Computed properties of Zr2FeAs2 (P63/mmc)

The starting structure is a calculated one from the Alexandria database (agm002150092).

We optimised the atoms and lattice with plane-wave r2SCAN in VASP, keeping the symmetry. We then ran the hybrid HSE06 (VASP) and optB88-vdW+SOC (VASP) on the result. For comparison we relaxed it with PBEsol (VASP).

Computing times, on virtual CPUs of a shared Intel Xeon server
Method | k-points | One run
r2SCAN (VASP) | 8×8×3 | not given
r2SCAN (GPAW) | 8×8×3 | 7.4 min on 8 CPUs
PBEsol (VASP) | 8×8×3 | not given
optB88-vdW+SOC (VASP) | 8×8×3 | not given
v2-sregTM (VASP) | 8×8×3 | not given
revTPSS (VASP) | 8×8×3 | not given
HSE06 (VASP) | 8×8×4 | not given
PBEsol+DMFT (w2dynamics) | 10×10×4 | not given
One run is the wall time to compute the 10-atom cell from scratch, at fixed geometry with those k-points, plus any analysis of its bands, orbitals and charges, which differs between methods. HSE06 (VASP) takes its exact exchange from every second k-point along each axis. DMFT's k-points and times are for primitive cells, which can have fewer atoms, and one run covers its bands and all the iterations of its loop.

A machine-learned potential finds that this structure, once disturbed, distorts and gains at least 67 meV per atom. The properties listed below are for a state with no moment on Fe. HSE06 tends to make a metal's bands too wide and its moments too large, so a GGA is often nearer to measurement. The density of states is a broadened average over interpolated bands, and can be 20% or more from the value at the Fermi level itself.

Property | Method and value
Formation energy (eV/atom) | r2SCAN gives −0.866, PBEsol gives −0.931
Volume per atom (Å³) | r2SCAN gives 17.30, PBEsol gives 16.80
Density of states at E_F (states/eV per atom) | r2SCAN gives 0.45, HSE06 gives 0.21, PBEsol gives 0.56, optB88-vdW+SOC gives 0.56

It has no band gap in r2SCAN, and the states at the Fermi level are mainly Fe d and Zr d. It has none in HSE06 either. Dynamical mean-field theory (PBEsol+DMFT in w2dynamics; U = 6.6 eV and J = 0.82 eV on Fe d; a static U of 2 eV on As p) describes the paramagnet at 600 K. Such results depend on U and J, and some true Mott insulators stay metals. The paramagnet is a Fermi liquid. It has a mass enhancement of 1.4 and no large unscreened d moment.

At 0 K, the machine-learned potential SevenNet-l3i5 finds it unstable, with imaginary vibration at the zone centre (down to 61i cm⁻¹).

data_Zr2FeAs2
_symmetry_space_group_name_H-M 'P63/mmc'
_symmetry_Int_Tables_number 194
_cell_length_a 4.055
_cell_length_b 4.055
_cell_length_c 12.148
_cell_angle_alpha 90
_cell_angle_beta 90
_cell_angle_gamma 120
loop_
_atom_site_label
_atom_site_fract_x
_atom_site_fract_y
_atom_site_fract_z
Fe1 0 0 0.25
As1 0 0 0
As2 0.3333 0.6667 0.25
Zr1 0.6667 0.3333 0.1183